Relaxed structures: Hf3Zr5N8

One point defect at a time was put into Hf3Zr5N8: N vacancy (site 2 of 4); Zr vacancy (site 2 of 3). The perfect cell has 32 atoms. Its lattice was held, and the atoms relaxed.

A neutral N vacancy (site 2 of 4) in Hf3Zr5N8 (P-1), 32-atom cell, relaxed in r2SCAN:
31
Lattice="0.0037 6.4435 -0.0007 0.486 -3.2208 -5.5824 -10.5765 -1.617 -0.0075" pbc="T T T"
Zr 0.48 -1.613 -5.581
N -6.173 -3.22 -5.211
N -6.179 -0.009 -5.213
Zr -2.231 -3.2 -4.905
Zr -2.224 -0.024 -4.903
N -8.839 -1.62 -4.484
N -8.832 1.611 -4.483
Zr -4.895 -1.612 -4.186
Zr -4.897 1.607 -4.201
N -0.973 -1.611 -3.781
Hf -7.631 -3.228 -3.516
Hf -7.629 -0.001 -3.502
N -3.667 -0.006 -3.106
N -3.66 3.225 -3.106
Hf -10.308 -1.641 -2.784
Hf -10.312 1.633 -2.785
N -6.435 -1.615 -2.479
N -6.433 1.608 -2.472
Hf -2.494 1.607 -2.062
Hf -2.452 4.834 -2.092
N -9.112 -0.004 -1.804
N -9.12 3.217 -1.815
Zr -5.169 -0.016 -1.397
Zr -5.169 3.231 -1.395
N -1.243 0.002 -1.107
N -1.241 3.218 -1.107
Zr -7.899 -1.605 -0.69
Zr -7.896 1.595 -0.692
N -3.906 1.609 -0.385
N -3.91 4.829 -0.387
Zr -10.549 3.22 -0.034

A neutral N vacancy (site 2 of 4) in Hf3Zr5N8 (P-1), 32-atom cell, relaxed in PBEsol:
31
Lattice="0.0035 6.403 -0.0012 0.4848 -3.2002 -5.5393 -10.5114 -1.6064 -0.0041" pbc="T T T"
Zr 0.478 -1.602 -5.538
N -6.13 -3.202 -5.174
N -6.134 -0.006 -5.176
Zr -2.225 -3.172 -4.869
Zr -2.217 -0.032 -4.868
N -8.792 -1.607 -4.46
N -8.786 1.598 -4.459
Zr -4.868 -1.601 -4.151
Zr -4.871 1.598 -4.163
N -0.966 -1.601 -3.764
Hf -7.585 -3.207 -3.483
Hf -7.582 -0.002 -3.471
N -3.644 -0.001 -3.091
N -3.637 3.201 -3.09
Hf -10.24 -1.634 -2.756
Hf -10.243 1.627 -2.757
N -6.387 -1.604 -2.452
N -6.386 1.598 -2.448
Hf -2.436 4.803 -2.076
Hf -2.479 1.598 -2.041
N -9.058 -0.004 -1.779
N -9.064 3.197 -1.787
Zr -5.135 -0.013 -1.387
Zr -5.135 3.209 -1.387
N -1.231 0.001 -1.083
N -1.23 3.199 -1.084
Zr -7.846 -1.597 -0.686
Zr -7.842 1.588 -0.688
N -3.884 1.599 -0.374
N -3.887 4.799 -0.372
Zr -10.477 3.199 -0.039

A neutral Zr vacancy (site 2 of 3) in Hf3Zr5N8 (P-1), 32-atom cell, relaxed in r2SCAN:
31
Lattice="0.0037 6.4435 -0.0007 0.486 -3.2208 -5.5824 -10.5765 -1.617 -0.0075" pbc="T T T"
N -6.163 -3.227 -5.211
N -6.221 -0.003 -5.142
Zr -2.249 0.002 -4.932
Zr -2.106 3.22 -4.891
N -8.831 -1.641 -4.486
N -8.828 1.63 -4.493
Zr -4.907 -1.608 -4.211
Zr -4.904 1.602 -4.212
N -0.992 -1.593 -3.773
N -0.989 1.595 -3.769
Hf -7.687 -0.005 -3.503
Hf -7.539 3.215 -3.445
N -3.598 3.22 -3.206
N -3.671 0.001 -3.119
Hf 0.228 -0.004 -2.792
Hf 0.243 3.229 -2.787
N -6.475 -1.547 -2.513
N -6.472 1.536 -2.515
Hf -2.545 1.645 -2.077
Hf -2.525 4.804 -2.075
N -9.104 -0.01 -1.785
N -9.091 3.221 -1.815
Zr -5.182 -0.002 -1.388
N -1.259 0.006 -1.137
N -1.259 3.216 -1.115
Zr -7.843 1.635 -0.698
Zr -7.82 4.792 -0.698
N -3.874 1.54 -0.331
N -3.872 4.902 -0.33
Zr -0.004 1.616 -0.002
Zr 0.001 4.827 -0.012

A neutral Zr vacancy (site 2 of 3) in Hf3Zr5N8 (P-1), 32-atom cell, relaxed in PBEsol:
31
Lattice="0.0035 6.403 -0.0012 0.4848 -3.2002 -5.5393 -10.5114 -1.6064 -0.0041" pbc="T T T"
N -6.12 -3.206 -5.174
N -6.173 -0.002 -5.111
Zr -2.237 0.002 -4.889
Zr -2.107 3.2 -4.85
N -8.779 -1.627 -4.461
N -8.779 1.618 -4.467
Zr -4.878 -1.599 -4.172
Zr -4.876 1.594 -4.173
N -0.985 -1.584 -3.757
N -0.98 1.586 -3.753
Hf -7.637 -0.004 -3.474
Hf -7.5 3.196 -3.422
N -3.59 3.2 -3.175
N -3.651 0.001 -3.098
Hf 0.231 -0.004 -2.769
Hf 0.243 3.208 -2.763
N -6.422 -1.543 -2.485
N -6.42 1.534 -2.487
Hf -2.521 1.632 -2.062
Hf -2.504 4.775 -2.061
N -9.045 -0.009 -1.76
N -9.033 3.2 -1.786
Zr -5.147 -0.002 -1.379
N -1.246 0.005 -1.11
N -1.247 3.197 -1.092
Zr -7.791 1.622 -0.695
Zr -7.773 4.767 -0.695
N -3.858 1.537 -0.328
N -3.857 4.864 -0.327
Zr 0 1.607 -0.003
Zr 0.002 4.796 -0.012
